Ag3Al4 (C2/m)

The starting structure is that of Al (Fm-3m), with 3/7 of the Al replaced by Ag in one ordered arrangement.

How was it computed?
The geometry is from PBEsol (VASP, 450 eV cutoff) under symmetry constraints. Values from the machine-learned potential MACE-MPA-0 follow a separate relaxation.

Computing times, on virtual CPUs of a shared server
Method | k-points | One run
PBEsol (VASP) | 13×13×6 | 5.6 min on 2 CPUs
MACE-MPA-0 | n/a | under 1 s on 1 CPU
One run is the wall time to compute the 7-atom cell from scratch, at fixed geometry with those k-points, plus any analysis of its bands, orbitals and charges, which differs between methods.

The density of states is a broadened average over interpolated bands, and can be 20% or more from the value at the Fermi level itself.

Where are the atoms?
The crystal is monoclinic (C2/m). Its primitive cell in POSCAR format:
Ag3Al4
1.0
0 -2.9655 0
-6.1648 1.4828 -0.0569
2.538 0 -6.181
Al Ag
4 3
Direct
0.6424 0.2848 0.9211
0.9275 0.855 0.7808
0.0725 0.145 0.2192
0.3576 0.7152 0.0789
0.2198 0.4397 0.6554
0.5 0 0.5
0.7802 0.5603 0.3446

What does the calculation predict?
Property | PBEsol | MACE-MPA-0
Formation energy (eV/atom) | −0.075 | −0.052
Volume per atom (Å³) | 16.20 | 16.75
Bulk modulus (GPa) | n/a | 83
Density of states at E_F (states/eV per atom) | 0.30 | n/a

It has no band gap in PBEsol. The force field EAM disagrees on the bulk modulus, giving 104 GPa.

What is known of its stability?
At 0 K, MACE-MPA-0 finds no imaginary vibration in a supercell of 14 atoms.